Crystal record: Ti4GeSi (P-6m2)

Ti4GeSi was derived from Ni4GeSi (P-6m2; itself made from Ni2Ge by substitution) by replacing Ni by Pd, then replacing Pd by Ru, then replacing Ru by Ti.

Method
The geometry is from PBE (420 eV cutoff) under symmetry constraints. Values from the machine-learned potential MACE-MPA-0 follow a separate relaxation.

Computing times, on virtual CPUs of a shared Intel Xeon (Granite Rapids) server
Method | k-points | One run
PBE | 11×11×8 | 1.7 min on 1 CPU
r2SCAN+rVV10 | 11×11×8 | 71 s on 1 CPU
HSE06 | 6×6×4 | 2.5 min on 2 CPUs
MACE-MPA-0 | n/a | under 1 s on 1 CPU
One run is the wall time to compute the 6-atom cell from scratch, at fixed geometry with those k-points, plus any analysis of its bands, orbitals and charges, which differs between methods.

Properties
Formation energy (eV/atom): PBE gives −0.595, MACE-MPA-0 gives −0.582
Volume per atom (Å³): PBE gives 15.47, MACE-MPA-0 gives 15.53
Bulk modulus (GPa): PBE gives 137, MACE-MPA-0 gives 160
Shear modulus (GPa): PBE gives 78, MACE-MPA-0 gives 72
Highest TO phonon at Γ (cm⁻¹): PBE gives 346, MACE-MPA-0 gives 337

It has no band gap in PBE.

Stability
At 0 K, PBE finds no imaginary vibration at the zone centre.

Structure
data_Ti4GeSi
_symmetry_space_group_name_H-M 'P-6m2'
_symmetry_Int_Tables_number 187
_cell_length_a 4.475
_cell_length_b 4.475
_cell_length_c 5.352
_cell_angle_alpha 90
_cell_angle_beta 90
_cell_angle_gamma 120
loop_
_atom_site_label
_atom_site_fract_x
_atom_site_fract_y
_atom_site_fract_z
Si1 0.3333 0.6667 0
Ti1 0.6667 0.3333 0
Ti2 0.3333 0.6667 0.5
Ti3 0 0 0.2468
Ge1 0.6667 0.3333 0.5